Relaxed structures: WMoS3Se

A uniaxial stress strained WMoS3Se along [0001]. Positive strain is tensile. The atoms and the rest of the lattice relaxed, so that the only stress is the imposed one.

WMoS3Se (P3m1), relaxed in PBE+D3(BJ) (VASP):
{"group": "P3m1", "cell": {"a": 3.182, "c": 12.251}, "sites": [["Mo", "1b", "1/3", "2/3", 0.7477], ["S", "1b", "1/3", "2/3", 0.3841], ["S", "1c", "2/3", "1/3", 0.6208], ["S", "1c", "2/3", "1/3", 0.8744], ["Se", "1b", "1/3", "2/3", 0.1157], ["W", "1c", "2/3", "1/3", 0.2573]]}

WMoS3Se (P3m1), -1.5% uniaxial strain along [0001], relaxed in PBE+D3(BJ) (VASP):
{"group": "P3m1", "cell": {"a": 3.185, "c": 12.067}, "sites": [["Mo", "1b", "1/3", "2/3", 0.7477], ["S", "1b", "1/3", "2/3", 0.3858], ["S", "1c", "2/3", "1/3", 0.6191], ["S", "1c", "2/3", "1/3", 0.876], ["Se", "1b", "1/3", "2/3", 0.114], ["W", "1c", "2/3", "1/3", 0.2574]]}

WMoS3Se (P3m1), -3% uniaxial strain along [0001], relaxed in PBE+D3(BJ) (VASP):
{"group": "P3m1", "cell": {"a": 3.188, "c": 11.884}, "sites": [["Mo", "1b", "1/3", "2/3", 0.7476], ["S", "1b", "1/3", "2/3", 0.3875], ["S", "1c", "2/3", "1/3", 0.6174], ["S", "1c", "2/3", "1/3", 0.8776], ["Se", "1b", "1/3", "2/3", 0.1123], ["W", "1c", "2/3", "1/3", 0.2575]]}

WMoS3Se (P3m1), -4.5% uniaxial strain along [0001], relaxed in PBE+D3(BJ) (VASP):
{"group": "P3m1", "cell": {"a": 3.191, "c": 11.7}, "sites": [["Mo", "1b", "1/3", "2/3", 0.7476], ["S", "1b", "1/3", "2/3", 0.3892], ["S", "1c", "2/3", "1/3", 0.6158], ["S", "1c", "2/3", "1/3", 0.8792], ["Se", "1b", "1/3", "2/3", 0.1106], ["W", "1c", "2/3", "1/3", 0.2576]]}

WMoS3Se (P3m1), -4.5% uniaxial strain along [0001], other dimensions held, relaxed in PBE+D3(BJ) (VASP):
{"group": "P3m1", "cell": {"a": 3.182, "c": 11.7}, "sites": [["Mo", "1b", "1/3", "2/3", 0.7476], ["S", "1b", "1/3", "2/3", 0.3894], ["S", "1c", "2/3", "1/3", 0.6156], ["S", "1c", "2/3", "1/3", 0.8794], ["Se", "1b", "1/3", "2/3", 0.1103], ["W", "1c", "2/3", "1/3", 0.2576]]}
